Computed properties of HfNb4N5 (I4/m)

The starting structure is that of NbN (Fm-3m), with 1/5 of the Nb replaced by Hf in one ordered arrangement.

Method
The geometry is from PBE (VASP, 520 eV cutoff) under symmetry constraints. Values from the machine-learned potential PET-OMAD-S follow a separate relaxation.

Computing times, on virtual CPUs of a shared server
Method | k-points | One run
PBE (VASP) | 8×8×8 | 5.5 min on 2 CPUs
PET-OMAD-S | n/a | under 1 s on 1 CPU
One run is the wall time to compute the 10-atom cell from scratch, at fixed geometry with those k-points, plus any analysis of its bands, orbitals and charges, which differs between methods.

The density of states is a broadened average over interpolated bands, and can be 20% or more from the value at the Fermi level itself. The k-mesh alone can make changes of about 3% in the density of states, so its trend here is hardly resolved.

Structure
Tetragonal, I4/m (No. 87), with a = 7.097 Å, c = 4.384 Å
N 8h (0.389, 0.212, 0), 2a (0, 0, 0)
Nb 8h (0.087, 0.320, 0)
Hf 2b (0, 0, 1/2)

Stability
At 0 K, PET-OMAD-S finds no imaginary vibration in a supercell of 80 atoms.

Properties
Property | Method and value
Formation energy (eV/atom) | PBE gives −1.214, PET-OMAD-S gives −1.384
Volume per atom (Å³) | PBE gives 11.04, PET-OMAD-S gives 10.76
Bulk modulus (GPa) | PET-OMAD-S gives 283
Density of states at E_F (states/eV per atom) | PBE gives 0.32

It has no band gap in PBE, and the states at the Fermi level are mainly Nb d.